Relaxed structures from a DFT study of interstitial Si in BN (P63/mmc)

They can include metastable forms and reference structures, such as a clean host or a free molecule. Learned potentials proposed many of the starting structures, and made any amorphous part.

A periodic cell (B48N48Si, charge -2), relaxed in HSE06:
97
Lattice="3.7508 -6.4965 6.5286 -7.5016 0 6.5286 -5.001 -8.662 0" pbc="T T T"
N -3.728 -7.959 1.215
B -3.761 -5.043 1.397
N -0.002 -1.451 1.423
B -1.258 -0.709 1.384
B -5 -7.174 1.516
N -2.507 -5.786 1.476
N -3.746 -3.602 1.536
B -2.499 -2.887 1.546
B -0.002 -2.884 1.548
N -2.501 -1.447 1.512
B -1.261 -5.065 1.575
N -1.251 -3.616 1.569
Si -4.951 -7.639 3.469
N -2.502 -11.532 4.935
B -8.749 -7.906 4.939
B -6.234 -7.95 4.936
N 0.01 -7.191 4.928
B 0.002 -5.749 4.931
N 1.249 -5.027 4.866
B -6.254 -3.588 4.934
N -5.001 -2.863 4.943
B -4.989 -1.417 4.895
B -3.752 -12.248 4.963
N -8.748 -9.361 4.957
N -1.256 -9.36 4.974
B -3.748 -7.941 4.982
B -1.251 -7.906 5.025
N -7.531 -7.186 5.012
B -7.512 -5.761 4.976
N -6.264 -5.016 5.028
N -1.243 -5.031 5.006
B -3.748 -3.593 5.023
N -5.001 -11.547 5.094
B -7.486 -10.088 5.124
B -2.52 -10.089 5.093
N -2.462 -7.183 5.146
B -2.491 -5.761 5.091
N -3.744 -5.023 5.098
B -1.251 -3.591 5.053
N -2.504 -2.875 5.061
B -5.007 -5.745 5.165
B -5.002 -10.106 5.277
N -6.266 -9.41 5.329
N -3.741 -9.415 5.34
N -5.011 -7.151 5.411
N -1.252 -12.208 7.747
N -2.526 -14.446 7.753
B -11.244 -9.38 7.922
B -10.006 -7.239 7.941
B -3.746 -13.729 7.964
B -2.487 -11.537 7.979
N -3.741 -12.279 8.071
N -10.002 -10.119 8.074
B -8.754 -9.394 8.139
B -1.248 -9.385 8.133
N -8.752 -7.953 8.095
B 0.001 -7.223 8.106
N -0.004 -5.781 8.091
N -6.248 -12.282 8.22
B -7.501 -11.559 8.235
B -4.989 -11.563 8.191
N -7.506 -10.118 8.239
N -4.998 -10.119 8.249
N -2.497 -10.102 8.153
B -6.252 -9.396 8.229
B -3.749 -9.389 8.203
N -1.248 -7.943 8.184
B -7.504 -7.233 8.171
B -5.005 -7.229 8.233
B -2.503 -7.227 8.214
N -7.51 -5.785 8.175
N -5.008 -5.78 8.25
N -2.504 -5.781 8.231
B -6.259 -5.061 8.202
B -3.756 -5.062 8.241
B -1.249 -5.064 8.187
N -6.257 -3.616 8.157
N -3.754 -3.618 8.227
B -5.005 -2.894 8.159
N -6.255 -7.952 8.25
N -3.752 -7.946 8.255
N -8.753 -13.689 11.332
N -4.997 -7.191 11.345
B -7.503 -14.409 11.362
N -6.258 -13.684 11.374
B -8.757 -12.247 11.396
B -6.256 -12.242 11.377
N -7.506 -11.519 11.364
N -5.008 -11.517 11.415
B -7.515 -10.074 11.409
B -5.006 -10.078 11.391
N -6.255 -9.353 11.387
N -3.753 -9.356 11.391
B -6.249 -7.909 11.39
B -3.747 -7.914 11.355
N -2.497 -7.194 11.35
B -5.001 -5.746 11.368

A periodic cell (B48N48Si, charge -3, net moment 1 μB), relaxed in HSE06:
97
Lattice="3.7508 -6.4965 6.5286 -7.5016 0 6.5286 -5.001 -8.662 0" pbc="T T T"
B -2.498 -7.216 1.666
N -2.489 -5.767 1.676
B -3.737 -5.044 1.714
B -1.23 -5.038 1.692
N -3.738 -3.608 1.747
B -1.233 -0.715 1.655
B -3.737 -9.392 1.829
N -3.745 -7.934 1.769
N -4.986 -5.761 1.75
N -1.235 -3.595 1.776
B 0.032 -2.87 1.827
B -5.004 -7.206 1.863
B -2.494 -2.869 1.862
N -6.24 -7.89 2.027
N -2.519 -1.457 2.03
N 0.056 -1.457 1.999
N -0.011 -7.197 4.613
N 1.239 -5.032 4.626
B 0.003 -5.762 4.685
B -3.742 -12.285 4.783
N -2.486 -11.544 4.808
N -1.234 -9.376 4.799
B -1.221 -7.918 4.769
N -1.254 -5.036 4.848
B -6.261 -3.591 4.816
B -5.009 -1.419 4.825
N -4.994 -11.544 4.922
B -2.477 -10.103 4.872
N -8.747 -9.373 4.948
B -8.738 -7.931 4.93
N -2.49 -7.205 4.903
B -7.488 -5.77 4.915
B -2.494 -5.762 4.913
N -6.242 -5.041 4.925
B -3.752 -3.593 4.949
B -1.245 -3.599 4.921
N -5 -2.872 4.879
B -7.493 -10.091 4.975
B -4.987 -10.102 4.965
N -6.238 -9.376 5.023
N -3.734 -9.376 4.966
B -6.236 -7.934 5.015
B -3.733 -7.932 4.979
N -7.487 -7.212 4.996
N -4.985 -7.21 5.013
B -4.996 -5.767 4.984
N -3.749 -5.039 4.963
N -2.498 -2.874 4.977
Si 2.423 -7.163 6.206
N -6.234 -12.267 8.137
B -7.488 -11.542 8.095
N -7.493 -10.101 8.085
B -8.74 -9.376 8.129
N -8.75 -7.934 8.123
N -3.735 -3.599 8.093
B -4.988 -11.53 8.177
B -2.486 -11.537 8.228
N -9.983 -10.099 8.202
N -4.988 -10.093 8.161
N -2.481 -10.101 8.153
B -6.245 -9.356 8.171
B -3.733 -9.359 8.187
B -1.234 -9.378 8.217
N -1.234 -7.94 8.227
B -7.482 -7.218 8.193
B -2.496 -7.225 8.215
N -7.49 -5.764 8.195
N -2.483 -5.771 8.178
B -3.751 -5.052 8.181
B -1.232 -5.056 8.193
B -6.22 -5.049 8.222
N -6.232 -3.599 8.201
B -4.986 -2.881 8.166
N -3.739 -12.252 8.26
N -6.258 -7.939 8.255
N -3.724 -7.942 8.258
N -4.985 -5.752 8.257
N 0.022 -5.771 8.299
B -3.724 -13.697 8.388
B 0.017 -7.23 8.374
B -4.991 -7.211 8.725
N -4.978 -7.216 10.345
N -8.706 -13.687 11.106
N -6.239 -9.416 11.093
B -3.797 -7.898 11.093
B -7.481 -14.412 11.196
B -8.73 -12.279 11.236
B -7.47 -10.098 11.228
B -4.998 -10.113 11.183
N -3.744 -9.389 11.163
B -6.154 -7.909 11.222
N -2.481 -7.196 11.174
B -4.966 -5.855 11.229
B -6.236 -12.265 11.325
N -4.981 -11.556 11.339
N -7.481 -11.545 11.282
N -6.223 -13.704 11.352

A periodic cell (B48N48Si, charge +4), relaxed in HSE06:
97
Lattice="3.7508 -6.4965 6.5286 -7.5016 0 6.5286 -5.001 -8.662 0" pbc="T T T"
B -3.743 -9.427 1.719
N -6.214 -7.901 1.737
N -3.791 -7.901 1.734
B -2.444 -7.179 1.713
N -5.002 -5.809 1.74
N -2.49 -5.754 1.694
B -3.702 -5.006 1.726
B -1.222 -5.03 1.654
N -3.749 -3.597 1.683
N -1.247 -3.595 1.655
B -2.49 -2.878 1.673
B 0.008 -2.898 1.661
N -2.497 -1.428 1.685
N 0.001 -1.44 1.701
B -1.254 -0.765 1.725
B -5.002 -7.205 2.628
N -5.001 -7.223 4.17
B -6.296 -7.979 4.615
B -3.703 -7.974 4.611
B -5.002 -5.724 4.621
N -6.248 -9.388 4.75
N -3.751 -9.386 4.746
N -7.495 -7.232 4.746
N -2.507 -7.23 4.74
N -6.249 -5.063 4.749
B -5.001 -10.121 4.792
B -7.506 -5.782 4.79
B -2.498 -5.78 4.785
N -3.757 -5.065 4.751
B -3.765 -12.273 4.945
N -5.001 -11.555 4.886
B -7.505 -10.123 4.863
B -2.495 -10.1 4.866
N -8.749 -9.395 4.892
N -1.252 -9.392 4.878
B -8.74 -7.964 4.873
B -1.248 -7.952 4.851
N -0.005 -7.229 4.901
B -0.021 -5.792 4.906
N -1.258 -5.064 4.87
B -6.25 -3.61 4.868
B -3.749 -3.611 4.862
B -1.256 -3.62 4.886
N -4.999 -2.899 4.887
N -2.5 -2.896 4.888
B -4.988 -1.466 4.921
N -2.502 -11.552 4.967
B 2.426 -5.825 5.044
N 1.243 -5.061 4.982
Si -1.252 -13.703 7.159
N -5.008 -10.082 8.147
B -6.258 -9.359 8.138
N -6.251 -7.919 8.123
N -3.75 -7.922 8.137
B -5 -7.2 8.137
N -4.997 -5.759 8.144
B -6.241 -5.041 8.149
B -3.751 -5.036 8.148
B -3.809 -13.671 8.249
N -6.26 -12.25 8.169
N -3.765 -12.246 8.223
B -7.511 -11.527 8.156
B -5.032 -11.513 8.176
B -2.551 -11.497 8.249
N -10.005 -10.089 8.2
N -7.508 -10.083 8.15
N -2.502 -10.091 8.196
B -8.745 -9.369 8.177
B -3.764 -9.357 8.159
B -1.251 -9.36 8.196
N -8.753 -7.92 8.182
N -1.247 -7.926 8.175
B -7.487 -7.195 8.15
B -2.503 -7.2 8.156
B -0.007 -7.204 8.198
N -7.495 -5.756 8.15
N -2.501 -5.758 8.165
N -0.001 -5.756 8.205
B -1.266 -5.027 8.174
N -6.248 -3.597 8.171
N -3.754 -3.593 8.169
B -4.999 -2.884 8.174
N -4.998 -11.563 11.411
B -7.498 -10.1 11.434
B -5.002 -10.114 11.43
N -6.252 -9.394 11.435
N -3.75 -9.393 11.447
B -6.267 -7.959 11.447
N -6.244 -13.728 11.497
B -6.238 -12.276 11.467
N -7.499 -11.558 11.499
B -3.752 -7.964 11.495
N -5.004 -7.229 11.514
N -2.498 -7.231 11.519
B -7.43 -14.489 11.572
B -8.752 -12.198 11.56
N -8.752 -13.72 11.932

A periodic cell (B48N48Si, charge -4), relaxed in HSE06:
97
Lattice="3.7508 -6.4965 6.5286 -7.5016 0 6.5286 -5.001 -8.662 0" pbc="T T T"
B -1.237 -0.713 1.621
B -2.497 -7.217 1.665
N -4.988 -5.76 1.736
N -2.487 -5.766 1.67
B -3.738 -5.045 1.7
B -1.227 -5.037 1.691
N -3.738 -3.61 1.728
B -3.744 -9.393 1.832
N -3.744 -7.933 1.771
N -1.236 -3.596 1.776
B -2.496 -2.865 1.85
B 0.03 -2.866 1.827
B -5.007 -7.207 1.853
N -6.241 -7.886 2.02
N -2.521 -1.459 2.023
N 0.053 -1.456 2.017
N -0.025 -7.19 4.592
N 1.225 -5.023 4.605
B -0.005 -5.758 4.674
B -3.747 -12.286 4.774
N -2.488 -11.544 4.809
N -1.233 -9.373 4.801
B -1.223 -7.913 4.761
N -1.263 -5.03 4.846
B -6.266 -3.597 4.774
B -5.007 -1.412 4.788
N -4.996 -11.539 4.923
B -2.471 -10.105 4.874
N -8.737 -9.371 4.933
B -8.737 -7.93 4.921
N -2.496 -7.205 4.902
B -7.488 -5.772 4.901
B -2.497 -5.762 4.912
N -6.239 -5.052 4.899
B -3.759 -3.589 4.937
B -1.247 -3.594 4.92
N -4.996 -2.873 4.853
B -7.492 -10.09 4.965
B -4.987 -10.1 4.962
N -6.237 -9.375 5.022
N -3.731 -9.378 4.968
B -6.235 -7.934 5.012
B -3.734 -7.934 4.981
N -7.484 -7.214 4.992
N -4.985 -7.211 5.013
B -4.996 -5.768 4.973
N -3.749 -5.039 4.957
N -2.499 -2.874 4.974
Si 2.506 -7.206 6.19
N -6.237 -12.265 8.142
B -7.492 -11.541 8.103
N -7.493 -10.099 8.092
N -2.482 -10.098 8.145
B -8.743 -9.378 8.134
N -8.75 -7.936 8.127
N -3.736 -3.6 8.102
N -3.739 -12.252 8.249
B -4.988 -11.531 8.179
B -2.487 -11.534 8.215
N -9.987 -10.098 8.205
N -4.99 -10.094 8.171
B -6.244 -9.354 8.191
B -3.734 -9.356 8.21
B -1.234 -9.376 8.203
N -1.236 -7.94 8.215
B -7.481 -7.22 8.21
B -2.499 -7.225 8.237
N -7.488 -5.765 8.202
N -2.484 -5.769 8.189
B -3.754 -5.054 8.202
B -1.232 -5.056 8.198
B -6.218 -5.047 8.237
N -6.232 -3.597 8.204
B -4.987 -2.879 8.169
N -6.258 -7.939 8.278
N -3.725 -7.942 8.282
N -4.987 -5.752 8.281
N 0.019 -5.772 8.296
B -3.724 -13.7 8.373
B 0.019 -7.233 8.36
B -4.989 -7.212 8.78
N -4.989 -7.209 10.366
N -8.709 -13.691 11.115
N -6.238 -9.41 11.099
N -3.733 -9.414 11.123
N -2.456 -7.194 11.137
B -7.478 -14.425 11.191
B -8.729 -12.287 11.242
B -7.462 -10.096 11.233
B -4.986 -10.108 11.174
B -6.154 -7.883 11.249
N -6.221 -13.703 11.347
B -6.232 -12.266 11.325
N -4.979 -11.558 11.329
N -7.48 -11.547 11.289
B -3.827 -7.883 11.258
B -4.989 -5.866 11.257

A periodic cell (B48N48Si, charge +3, net moment 1 μB), relaxed in HSE06:
97
Lattice="3.7508 -6.4965 6.5286 -7.5016 0 6.5286 -5.001 -8.662 0" pbc="T T T"
B -1.229 -5.031 1.679
N -3.749 -3.598 1.739
N -1.248 -3.594 1.676
B -2.49 -2.876 1.708
B 0.006 -2.892 1.673
N -2.494 -1.426 1.73
B -3.747 -9.412 1.797
B -2.459 -7.183 1.804
N -2.492 -5.754 1.773
B -3.712 -5.012 1.831
N 0.001 -1.436 1.76
B -1.251 -0.75 1.813
N -6.212 -7.9 1.89
N -3.792 -7.9 1.885
N -5.001 -5.803 1.908
B -5.001 -7.207 2.701
N -5 -7.224 4.284
B -6.292 -7.975 4.695
B -3.708 -7.972 4.692
B -5.002 -5.731 4.702
B -3.756 -12.28 4.846
N -2.5 -11.557 4.841
B -5 -10.122 4.835
N -6.249 -9.388 4.82
N -3.75 -9.387 4.801
N -7.495 -7.23 4.804
N -2.506 -7.23 4.815
B -7.508 -5.78 4.831
N -6.249 -5.063 4.814
N -3.756 -5.064 4.83
N 1.246 -5.063 4.844
N -5.001 -11.556 4.885
B -7.508 -10.12 4.911
B -2.492 -10.112 4.861
N -8.751 -9.393 4.908
N -1.25 -9.394 4.895
B -8.752 -7.959 4.869
B -1.243 -7.954 4.892
N -0.002 -7.229 4.907
B -2.496 -5.78 4.852
B -0.009 -5.789 4.885
N -1.256 -5.063 4.902
B -6.252 -3.608 4.896
B -3.752 -3.609 4.918
B -1.253 -3.618 4.914
N -5 -2.896 4.92
N -2.501 -2.895 4.937
B -4.998 -1.457 4.903
Si -1.254 -13.685 7.183
B -7.509 -11.528 8.134
N -7.509 -10.084 8.139
N -5.007 -10.085 8.147
B -6.258 -9.361 8.128
N -6.254 -7.92 8.106
N -3.749 -7.926 8.113
B -5 -7.202 8.109
B -2.501 -7.202 8.138
N -7.499 -5.757 8.146
N -4.998 -5.76 8.097
N -2.498 -5.759 8.128
B -6.245 -5.04 8.122
B -3.75 -5.037 8.11
N -6.251 -3.596 8.149
N -3.755 -3.592 8.128
N -6.257 -12.251 8.155
B -5.025 -11.518 8.192
N -10.01 -10.085 8.217
N -2.501 -10.094 8.239
B -8.75 -9.368 8.19
B -3.761 -9.363 8.164
B -1.25 -9.363 8.232
N -8.759 -7.919 8.217
N -1.245 -7.927 8.181
B -7.494 -7.197 8.152
B -0.003 -7.204 8.225
N 0.005 -5.756 8.232
B -1.258 -5.029 8.165
B -5.002 -2.879 8.155
B -3.793 -13.676 8.337
N -3.761 -12.248 8.293
B -2.54 -11.505 8.347
B -7.475 -14.465 11.305
N -8.753 -13.727 11.283
B -8.75 -12.251 11.3
B -5.033 -5.803 11.299
N -6.249 -13.728 11.376
B -6.247 -12.28 11.378
N -7.501 -11.56 11.378
N -4.999 -11.561 11.411
B -7.498 -10.11 11.419
B -5.002 -10.113 11.43
N -6.252 -9.395 11.443
N -3.751 -9.393 11.434
B -6.258 -7.956 11.421
B -3.753 -7.955 11.39
N -5.004 -7.229 11.377
N -2.499 -7.229 11.384

A periodic cell (B48N48Si, charge +4), relaxed in DD-RSH-CAM:
97
Lattice="3.7508 -6.4965 6.5286 -7.5016 0 6.5286 -5.001 -8.662 0" pbc="T T T"
B -3.743 -9.429 1.717
N -6.213 -7.901 1.734
N -3.792 -7.901 1.731
B -2.442 -7.178 1.712
N -5.002 -5.81 1.736
N -2.489 -5.753 1.693
B -3.7 -5.005 1.723
B -1.221 -5.029 1.656
N -3.749 -3.597 1.683
N -1.246 -3.595 1.657
B -2.489 -2.879 1.673
B 0.009 -2.899 1.661
N -2.497 -1.429 1.685
N 0.001 -1.44 1.699
B -1.254 -0.767 1.723
B -5.002 -7.205 2.629
N -5.002 -7.223 4.169
B -6.299 -7.981 4.611
B -3.7 -7.975 4.607
B -5.003 -5.72 4.616
N -6.249 -9.389 4.742
N -3.75 -9.387 4.74
N -7.496 -7.232 4.742
N -2.506 -7.23 4.734
N -6.25 -5.062 4.742
N -3.756 -5.064 4.742
B -5 -10.121 4.786
B -1.247 -7.952 4.847
B -7.506 -5.781 4.787
B -2.498 -5.78 4.779
B -3.764 -12.273 4.944
N -5 -11.555 4.881
B -7.505 -10.124 4.854
B -2.494 -10.1 4.863
N -8.749 -9.395 4.887
N -1.251 -9.392 4.877
B -8.741 -7.965 4.87
N -0.005 -7.229 4.901
B -0.022 -5.793 4.906
N -1.258 -5.064 4.865
B -6.25 -3.609 4.862
B -3.749 -3.61 4.852
B -1.256 -3.62 4.879
N -4.999 -2.899 4.88
N -2.5 -2.897 4.878
B -4.987 -1.466 4.918
N -2.502 -11.552 4.969
N 1.242 -5.061 4.986
B 2.423 -5.826 5.052
Si -1.252 -13.704 7.17
B -6.258 -9.358 8.144
N -6.251 -7.919 8.132
N -3.75 -7.922 8.144
B -5 -7.199 8.145
N -4.996 -5.759 8.149
B -3.751 -5.036 8.149
B -3.811 -13.669 8.247
N -6.261 -12.249 8.17
N -3.766 -12.245 8.222
B -7.511 -11.527 8.157
B -5.034 -11.512 8.178
B -2.554 -11.496 8.247
N -10.006 -10.089 8.2
N -7.508 -10.083 8.153
N -5.008 -10.082 8.152
N -2.503 -10.091 8.198
B -8.746 -9.369 8.179
B -3.765 -9.356 8.164
B -1.251 -9.36 8.197
N -8.752 -7.92 8.185
N -1.247 -7.925 8.178
B -7.486 -7.194 8.157
B -2.503 -7.199 8.16
B -0.007 -7.204 8.199
N -7.494 -5.756 8.155
N -2.501 -5.758 8.166
N -0.002 -5.755 8.206
B -6.24 -5.041 8.153
B -1.267 -5.026 8.175
N -6.248 -3.598 8.172
N -3.754 -3.593 8.169
B -4.999 -2.885 8.174
N -4.999 -11.563 11.411
B -7.498 -10.099 11.438
B -5.002 -10.114 11.431
N -6.252 -9.394 11.439
N -3.751 -9.392 11.446
N -6.245 -13.729 11.5
B -6.238 -12.277 11.469
N -7.499 -11.558 11.505
B -6.267 -7.96 11.452
B -3.753 -7.963 11.497
N -5.005 -7.228 11.521
N -2.497 -7.231 11.523
B -7.428 -14.49 11.579
B -8.751 -12.195 11.567
N -8.752 -13.72 11.947

A periodic cell (B48N48Si, charge +3, net moment 1 μB), relaxed in DD-RSH-CAM:
97
Lattice="3.7508 -6.4965 6.5286 -7.5016 0 6.5286 -5.001 -8.662 0" pbc="T T T"
B -1.228 -5.03 1.684
N -3.749 -3.598 1.741
N -1.248 -3.594 1.682
B -2.49 -2.877 1.712
B 0.006 -2.893 1.679
N -2.494 -1.426 1.733
B -3.747 -9.415 1.8
B -2.456 -7.181 1.805
N -2.492 -5.754 1.771
B -3.709 -5.011 1.829
N 0.001 -1.437 1.761
B -1.251 -0.753 1.815
N -6.211 -7.9 1.892
N -3.792 -7.9 1.887
N -5.001 -5.804 1.908
B -5.001 -7.208 2.706
N -5.001 -7.223 4.283
B -6.295 -7.978 4.688
B -3.705 -7.973 4.686
B -5.002 -5.726 4.696
B -3.755 -12.279 4.844
N -2.499 -11.557 4.841
B -5 -10.122 4.824
N -6.25 -9.389 4.806
N -3.749 -9.387 4.789
N -7.496 -7.23 4.791
N -2.505 -7.23 4.803
B -7.509 -5.78 4.821
B -2.496 -5.78 4.84
N -6.249 -5.062 4.802
N -3.755 -5.063 4.816
N 1.245 -5.063 4.848
N -5.001 -11.556 4.875
B -7.509 -10.12 4.894
B -2.49 -10.113 4.85
N -8.751 -9.393 4.894
N -1.25 -9.393 4.883
B -8.753 -7.959 4.857
B -1.242 -7.954 4.878
N -0.001 -7.23 4.897
B -0.01 -5.79 4.879
N -1.255 -5.063 4.891
B -6.252 -3.606 4.883
B -3.751 -3.608 4.902
B -1.254 -3.618 4.901
N -5 -2.896 4.906
N -2.501 -2.895 4.92
B -4.998 -1.457 4.893
Si -1.253 -13.687 7.21
B -7.51 -11.528 8.141
N -7.509 -10.084 8.146
B -6.258 -9.361 8.138
N -6.254 -7.92 8.12
N -3.75 -7.926 8.128
B -5.001 -7.202 8.126
B -2.502 -7.201 8.15
N -4.999 -5.76 8.114
N -2.498 -5.758 8.139
B -6.245 -5.04 8.136
B -3.751 -5.037 8.122
N -3.755 -3.592 8.137
N -6.258 -12.251 8.161
B -5.026 -11.518 8.196
N -10.009 -10.085 8.222
N -5.007 -10.085 8.155
N -2.501 -10.094 8.242
B -8.749 -9.368 8.196
B -3.762 -9.362 8.173
B -1.25 -9.363 8.236
N -8.758 -7.92 8.222
N -1.246 -7.926 8.188
B -7.494 -7.196 8.163
B -0.003 -7.204 8.229
N -7.498 -5.757 8.156
N 0.004 -5.755 8.237
B -1.259 -5.028 8.173
N -6.25 -3.596 8.159
B -5.002 -2.879 8.164
B -3.796 -13.675 8.338
N -3.761 -12.248 8.291
B -2.542 -11.505 8.346
B -7.474 -14.466 11.315
N -8.754 -13.727 11.305
B -8.75 -12.249 11.312
B -5.036 -5.803 11.313
N -6.249 -13.728 11.374
B -6.247 -12.281 11.375
N -7.501 -11.559 11.379
N -5 -11.561 11.401
B -7.498 -10.11 11.41
B -5.002 -10.113 11.42
N -6.252 -9.395 11.432
N -3.75 -9.392 11.425
B -6.257 -7.956 11.415
B -3.753 -7.955 11.39
N -5.004 -7.228 11.382
N -2.499 -7.229 11.386

A periodic cell (B48N48Si, charge +2), relaxed in DD-RSH-CAM:
97
Lattice="3.7508 -6.4965 6.5286 -7.5016 0 6.5286 -5.001 -8.662 0" pbc="T T T"
B -1.238 -5.033 1.712
N -1.25 -3.594 1.709
B -2.494 -2.874 1.748
B 0.003 -2.884 1.702
N -2.498 -5.755 1.846
N -3.75 -3.601 1.79
N -2.492 -1.424 1.779
N -0.001 -1.432 1.831
B -3.748 -9.4 1.88
B -2.47 -7.188 1.892
B -3.726 -5.02 1.92
B -1.25 -0.735 1.902
N -6.22 -7.902 2.046
N -3.781 -7.906 2.043
N -5.004 -5.798 2.063
B -4.999 -7.21 2.776
N -5 -7.225 4.401
N 1.257 -5.065 4.749
B -3.747 -12.286 4.787
N -2.494 -11.567 4.753
B -2.485 -10.128 4.838
N -3.746 -9.395 4.836
B -8.772 -7.953 4.847
B -6.294 -7.971 4.764
B -3.708 -7.975 4.761
N -7.505 -7.23 4.839
B 0.008 -5.786 4.848
B -5.002 -5.735 4.775
N -4.997 -11.558 4.877
B -7.514 -10.117 4.919
B -5 -10.124 4.863
N -8.757 -9.39 4.889
N -6.252 -9.388 4.864
N -1.247 -9.398 4.866
B -1.236 -7.957 4.887
N -2.501 -7.23 4.857
N 0.003 -7.229 4.871
B -7.512 -5.779 4.857
B -2.491 -5.78 4.886
N -6.251 -5.061 4.859
N -3.753 -5.062 4.876
N -1.247 -5.063 4.902
B -6.256 -3.604 4.898
B -3.754 -3.605 4.931
B -1.249 -3.618 4.913
N -5.004 -2.89 4.913
N -2.501 -2.894 4.943
B -5.011 -1.446 4.864
Si -1.248 -13.687 7.214
N -5.003 -5.759 8.049
N -6.251 -12.252 8.139
B -7.507 -11.53 8.111
N -7.508 -10.084 8.133
B -6.256 -9.364 8.129
N -6.257 -7.922 8.102
N -3.75 -7.926 8.097
B -5.003 -7.201 8.086
B -2.499 -7.201 8.116
N -2.495 -5.759 8.073
B -6.25 -5.037 8.105
B -3.75 -5.034 8.067
B -1.254 -5.032 8.147
N -6.254 -3.592 8.142
N -3.755 -3.587 8.076
B -5.003 -2.873 8.143
B -5.014 -11.525 8.207
N -10.012 -10.081 8.242
N -5.003 -10.088 8.154
B -8.752 -9.367 8.21
B -3.756 -9.365 8.172
N -1.244 -7.927 8.183
B -7.501 -7.197 8.164
B 0.001 -7.204 8.248
N -7.504 -5.757 8.152
N -2.499 -10.096 8.275
B -1.248 -9.365 8.261
N -8.762 -7.92 8.256
N 0.008 -5.756 8.254
B -3.783 -13.684 8.415
N -3.754 -12.252 8.355
B -2.528 -11.511 8.429
N -8.753 -13.726 10.928
B -7.511 -14.445 11.134
B -8.75 -12.29 11.131
B -4.997 -5.784 11.125
N -6.263 -13.726 11.287
B -6.256 -12.282 11.313
N -7.506 -11.567 11.279
B -3.754 -7.947 11.315
N -5 -7.222 11.273
N -2.506 -7.22 11.286
N -5.003 -11.561 11.393
B -7.497 -10.123 11.366
B -5.004 -10.113 11.4
N -6.252 -9.394 11.398
N -3.753 -9.39 11.403
B -6.247 -7.95 11.365

A periodic cell (B48N48Si, charge +1, net moment 1 μB), relaxed in DD-RSH-CAM:
97
Lattice="3.7508 -6.4965 6.5286 -7.5016 0 6.5286 -5.001 -8.662 0" pbc="T T T"
B -5 -7.147 1.164
N 0.003 -1.485 1.217
N -3.77 -7.947 1.32
B -1.249 -0.763 1.29
B -3.748 -5.032 1.427
B -2.489 -7.21 1.486
N -2.51 -5.779 1.507
N -3.748 -3.601 1.536
N -1.251 -3.618 1.513
B -2.496 -2.892 1.507
N -2.492 -1.444 1.46
B -1.252 -5.058 1.577
Si -5.04 -8.102 3.081
B -3.754 -12.238 4.939
N -2.504 -11.515 4.919
N -0.006 -7.191 4.91
B -0.004 -5.747 4.92
N 1.247 -5.021 4.88
B -6.248 -3.587 4.932
N -4.998 -2.863 4.935
B -4.998 -1.42 4.906
N -5.002 -11.515 5.039
B -2.497 -10.078 5.04
N -8.748 -9.357 4.988
N -1.251 -9.355 4.97
B -8.749 -7.916 4.993
B -1.252 -7.913 5.007
B -7.499 -5.749 5.027
N -6.247 -5.031 5.048
N -1.253 -5.025 4.982
B -3.752 -3.584 5.003
B -1.252 -3.581 5.012
N -2.501 -2.86 5.022
B -7.507 -10.083 5.092
N -7.496 -7.196 5.126
N -2.503 -7.192 5.145
B -2.501 -5.745 5.076
N -3.753 -5.029 5.088
B -5.002 -10.085 5.21
N -3.745 -9.357 5.244
B -5.002 -5.74 5.202
N -6.258 -9.359 5.276
B -6.265 -7.911 5.347
B -3.736 -7.91 5.343
N -5 -7.183 5.444
N -2.483 -14.44 7.83
N -1.252 -12.223 7.781
B -11.249 -9.427 7.845
B -3.766 -13.699 8.003
B -2.502 -11.526 8
N -10.009 -10.112 8.041
B -7.499 -2.915 7.964
N -3.743 -12.269 8.075
B -8.758 -9.388 8.146
B -1.246 -9.375 8.133
N -8.766 -7.941 8.145
B 0.007 -7.217 8.095
N 0.011 -5.771 8.11
N -6.252 -3.618 8.105
B -5.002 -2.898 8.122
N -6.248 -12.269 8.217
B -7.504 -11.549 8.225
B -5 -11.545 8.193
N -7.511 -10.104 8.232
N -2.497 -10.098 8.153
B -3.749 -9.38 8.244
N -1.241 -7.933 8.183
B -7.507 -7.219 8.223
B -2.496 -7.216 8.246
N -7.509 -5.778 8.195
N -2.495 -5.773 8.246
B -6.253 -5.058 8.205
B -1.248 -5.048 8.195
N -3.752 -3.61 8.213
N -5 -10.105 8.255
B -6.256 -9.385 8.269
N -6.259 -7.941 8.282
N -3.749 -7.938 8.284
B -5.003 -7.216 8.29
N -5.003 -5.773 8.276
B -3.75 -5.053 8.25
B -7.497 -14.411 11.363
N -8.752 -13.687 11.364
N -6.245 -13.69 11.416
B -8.753 -12.238 11.386
B -6.247 -12.244 11.403
N -7.5 -11.522 11.383
N -4.994 -11.528 11.434
B -7.5 -10.078 11.414
B -5 -10.082 11.393
N -6.251 -9.356 11.386
N -3.747 -9.365 11.382
B -6.254 -7.913 11.385
B -3.748 -7.92 11.36
N -5 -7.192 11.357
N -2.496 -7.192 11.372
B -5.005 -5.748 11.358
